Relaxed structures: NbI5

In NbI5, one I atom in 20 (site 2 of 5) was replaced by S or Se. All runs used one cell of 24 atoms, in which the atoms and the lattice relaxed.

NbI5 (P21/c), relaxed in r2SCAN+D3(BJ) (our DFT code):
{"group": "P2_1/c", "cell": {"a": 10.76, "b": 6.508, "c": 14.104, "beta": 109.84}, "sites": [["I", "4e", 0.0007, 0.7352, 0.666], ["I", "4e", 0.1893, 0.7285, 0.9531], ["I", "4e", 0.1943, 0.2342, 0.1398], ["I", "4e", 0.3864, 0.2461, 0.4264], ["I", "4e", 0.396, 0.7375, 0.2672], ["Nb", "4e", 0.2191, 0.5185, 0.7977]]}

NbI5 (P21/c), relaxed in rVV10 (our DFT code):
{"group": "P2_1/c", "cell": {"a": 10.745, "b": 6.472, "c": 14.012, "beta": 109.59}, "sites": [["I", "4e", 0.0003, 0.7384, 0.6628], ["I", "4e", 0.1912, 0.7383, 0.9558], ["I", "4e", 0.1958, 0.2418, 0.1383], ["I", "4e", 0.3911, 0.2488, 0.4302], ["I", "4e", 0.3986, 0.7333, 0.2656], ["Nb", "4e", 0.2202, 0.5175, 0.7988]]}

NbI5 (P21/c), relaxed in HSE06+D3(BJ) (our DFT code):
{"group": "P2_1/c", "cell": {"a": 10.432, "b": 6.269, "c": 13.705, "beta": 109.16}, "sites": [["I", "4e", 0.0001, 0.2497, 0.3368], ["I", "4e", 0.1914, 0.7446, 0.9565], ["I", "4e", 0.1933, 0.2409, 0.139], ["I", "4e", 0.3937, 0.2471, 0.9319], ["I", "4e", 0.3949, 0.7369, 0.2647], ["Nb", "4e", 0.2186, 0.5058, 0.8033]]}

NbI5 (P21/c), relaxed in LDA (SIESTA):
{"group": "P2_1/c", "cell": {"a": 10.229, "b": 6.132, "c": 13.39, "beta": 109.0}, "sites": [["I", "4e", 0.0003, 0.2499, 0.3402], ["I", "4e", 0.1925, 0.7409, 0.4589], ["I", "4e", 0.1972, 0.249, 0.6373], ["I", "4e", 0.3986, 0.2499, 0.4348], ["I", "4e", 0.4007, 0.725, 0.2636], ["Nb", "4e", 0.2185, 0.5149, 0.8013]]}

S substituting for I (site 2 of 5) in NbI5 (P21/c), 1 in 20, relaxed in r2SCAN+D3(BJ) (our DFT code):
24
Lattice="0.0277 -6.3798 -0.0186 -10.6798 0.0473 0.0648 4.5054 -0.0585 -13.3092" pbc="T T T"
I 2.245 -1.67 -12.729
I 0.003 -4.863 -12.423
I -4.796 -1.426 -11.379
I 3.773 -4.728 -11.114
Nb 1.309 -3.285 -10.77
I -0.713 -1.611 -10.201
I -3.212 -4.741 -9.709
Nb -5.26 -0.018 -9.112
I 2.985 -1.567 -8.835
I 0.838 -4.73 -8.549
I -3.93 -1.623 -7.494
I -6.175 -4.809 -7.177
I 0.075 -1.544 -6.023
I -2.195 -4.802 -5.692
I -9.115 -4.775 -4.465
S -7.008 -1.722 -4.519
Nb -0.953 -0.07 -4.012
I -2.988 -1.669 -3.495
I -5.426 -4.863 -3.174
Nb -7.439 -3.074 -2.902
I -9.894 -1.554 -2.146
I -1.303 -4.89 -1.863
I -6.265 -1.671 -0.872
I -8.347 -4.609 -0.482

S substituting for I (site 2 of 5) in NbI5 (P21/c), 1 in 20, relaxed in rVV10 (our DFT code):
24
Lattice="0.0105 -6.3477 -0.0074 -10.6983 0.018 0.0469 4.4915 -0.023 -13.1982" pbc="T T T"
I 2.24 -1.582 -12.642
I -0.035 -4.784 -12.364
I -4.776 -1.487 -11.306
I 3.765 -4.709 -11.049
Nb 1.262 -3.185 -10.642
I -0.808 -1.52 -10.11
I -3.196 -4.666 -9.637
Nb -5.26 -6.31 -9.08
I 2.942 -1.558 -8.706
I 0.762 -4.732 -8.452
I -3.97 -1.598 -7.378
I -6.24 -4.723 -7.099
I 0.039 -1.617 -6.018
I -2.261 -4.762 -5.685
I -9.133 -4.838 -4.46
S -7.07 -1.717 -4.539
Nb -0.953 -0.057 -3.999
I -3.013 -1.693 -3.451
I -5.417 -4.879 -3.197
Nb -7.439 -3.046 -2.848
I -9.923 -1.622 -2.076
I -1.344 -4.826 -1.816
I -6.174 -1.61 -0.884
I -8.353 -4.711 -0.466

S substituting for I (site 2 of 5) in NbI5 (P21/c), 1 in 20, relaxed in HSE06+D3(BJ) (our DFT code):
24
Lattice="0.0225 -6.1714 -0.0176 -10.4501 0.038 0.0564 4.4006 -0.0525 -12.8773" pbc="T T T"
I 2.211 -1.549 -12.329
I 0.012 -4.676 -12.059
I -4.665 -1.446 -11.045
I -6.75 -4.564 -10.728
Nb 1.256 -3.098 -10.37
I -0.763 -1.482 -9.844
I -3.099 -4.522 -9.429
Nb -5.116 -6.119 -8.884
I 2.898 -1.548 -8.508
I 0.778 -4.629 -8.244
I -3.872 -1.561 -7.216
I -6.071 -4.6 -6.931
I 0.048 -1.583 -5.866
I -2.182 -4.632 -5.559
I -8.919 -4.685 -4.36
S -6.873 -1.642 -4.417
Nb -0.935 -0.068 -3.898
I -2.938 -1.661 -3.342
I -5.283 -4.76 -3.1
Nb -7.272 -2.98 -2.8
I -9.689 -1.547 -2.031
I -1.276 -4.682 -1.78
I -6.112 -1.594 -0.801
I -8.161 -4.564 -0.464

S substituting for I (site 2 of 5) in NbI5 (P21/c), 1 in 20, relaxed in LDA (SIESTA):
24
Lattice="-0.0007 -6.0382 0.0131 -10.2386 -0.0011 0.0417 4.2951 0.0278 -12.5878" pbc="T T T"
I 2.134 -1.357 -12.078
I -0.078 -4.489 -11.827
I -4.544 -1.452 -10.803
I -6.629 -4.417 -10.525
Nb 1.216 -2.947 -10.12
I -0.831 -1.337 -9.61
I -3.016 -4.344 -9.215
Nb -5.056 -5.932 -8.658
I 2.803 -1.409 -8.254
I 0.703 -4.521 -8.028
I -3.76 -1.471 -6.995
I -5.966 -4.338 -6.731
I 0.017 -1.658 -5.774
I -2.204 -4.531 -5.459
I -8.727 -4.683 -4.274
S -6.811 -1.581 -4.328
Nb -0.888 -0.073 -3.813
I -2.928 -1.668 -3.275
I -5.154 -4.724 -3.074
Nb -7.125 -2.939 -2.66
I -9.523 -1.597 -1.928
I -1.325 -4.522 -1.704
I -5.853 -1.539 -0.783
I -8.024 -4.61 -0.438

Se substituting for I (site 2 of 5) in NbI5 (P21/c), 1 in 20, relaxed in r2SCAN+D3(BJ) (our DFT code):
24
Lattice="0.0097 -6.3723 -0.0214 -10.6752 0.0169 0.0618 4.4998 -0.0516 -13.3144" pbc="T T T"
I 2.242 -1.66 -12.732
I -0.01 -4.835 -12.42
I -4.782 -1.453 -11.385
I 3.76 -4.723 -11.123
Nb 1.298 -3.259 -10.764
I -0.724 -1.589 -10.204
I -3.22 -4.745 -9.71
Nb -5.254 -0.027 -9.136
I 2.979 -1.561 -8.844
I 0.823 -4.716 -8.55
I -3.94 -1.635 -7.502
I -6.197 -4.824 -7.19
I 0.075 -1.573 -6.022
I -2.214 -4.812 -5.707
Se -7.043 -1.695 -4.601
I -9.121 -4.852 -4.441
Nb -0.95 -0.074 -4.018
I -2.987 -1.689 -3.514
I -5.445 -4.881 -3.173
Nb -7.463 -3.102 -2.831
I -9.922 -1.63 -2.132
I -1.341 -4.909 -1.867
I -6.218 -1.628 -0.913
I -8.345 -4.639 -0.489

Se substituting for I (site 2 of 5) in NbI5 (P21/c), 1 in 20, relaxed in rVV10 (our DFT code):
24
Lattice="0.0023 -6.3505 -0.0136 -10.6939 0.0045 0.0485 4.4917 -0.0303 -13.2216" pbc="T T T"
I 2.234 -1.588 -12.665
I -0.042 -4.79 -12.377
I -4.764 -1.5 -11.331
I 3.762 -4.713 -11.078
Nb 1.264 -3.189 -10.662
I -0.803 -1.523 -10.124
I -3.192 -4.68 -9.657
Nb -5.257 -6.328 -9.115
I 2.949 -1.559 -8.735
I 0.766 -4.735 -8.468
I -3.96 -1.614 -7.405
I -6.236 -4.747 -7.12
I 0.044 -1.633 -6.017
I -2.265 -4.781 -5.705
Se -7.065 -1.663 -4.611
I -9.132 -4.877 -4.453
Nb -0.963 -0.07 -4
I -3.025 -1.713 -3.472
I -5.422 -4.898 -3.188
Nb -7.456 -3.089 -2.796
I -9.944 -1.657 -2.076
I -1.374 -4.848 -1.826
I -6.163 -1.604 -0.889
I -8.354 -4.718 -0.472

Se substituting for I (site 2 of 5) in NbI5 (P21/c), 1 in 20, relaxed in HSE06+D3(BJ) (our DFT code):
24
Lattice="0.0047 -6.1682 -0.0198 -10.4399 0.0085 0.0507 4.3892 -0.0447 -12.8871" pbc="T T T"
I 2.197 -1.542 -12.338
I -0.015 -4.659 -12.059
I -4.649 -1.461 -11.055
I -6.758 -4.582 -10.747
Nb 1.24 -3.083 -10.376
I -0.773 -1.468 -9.843
I -3.109 -4.529 -9.428
Nb -5.127 -6.129 -8.907
I 2.893 -1.534 -8.523
I 0.769 -4.617 -8.248
I -3.877 -1.574 -7.222
I -6.086 -4.612 -6.945
I 0.059 -1.612 -5.861
I -2.189 -4.652 -5.58
Se -6.901 -1.6 -4.492
I -8.92 -4.75 -4.345
Nb -0.938 -0.085 -3.901
I -2.947 -1.687 -3.371
I -5.3 -4.785 -3.112
Nb -7.291 -3.019 -2.745
I -9.712 -1.612 -2.029
I -1.322 -4.708 -1.788
I -6.074 -1.565 -0.839
I -8.162 -4.58 -0.472

Se substituting for I (site 2 of 5) in NbI5 (P21/c), 1 in 20, relaxed in LDA (SIESTA):
24
Lattice="-0.0011 -6.0406 0.0028 -10.2293 -0.0015 0.0427 4.2922 0.0066 -12.6042" pbc="T T T"
I 2.125 -1.379 -12.094
I -0.082 -4.508 -11.835
I -4.532 -1.473 -10.821
I -6.621 -4.442 -10.548
Nb 1.218 -2.963 -10.13
I -0.828 -1.356 -9.616
I -3.002 -4.363 -9.231
Nb -5.041 -5.956 -8.693
I 2.808 -1.432 -8.276
I 0.708 -4.541 -8.038
I -3.754 -1.494 -7.015
I -5.959 -4.373 -6.751
I 0.032 -1.661 -5.771
I -2.201 -4.547 -5.48
Se -6.769 -1.507 -4.398
I -8.724 -4.677 -4.281
Nb -0.903 -0.084 -3.807
I -2.944 -1.682 -3.295
I -5.149 -4.734 -3.067
Nb -7.133 -2.976 -2.626
I -9.529 -1.597 -1.935
I -1.35 -4.531 -1.717
I -5.841 -1.541 -0.781
I -8.016 -4.608 -0.454
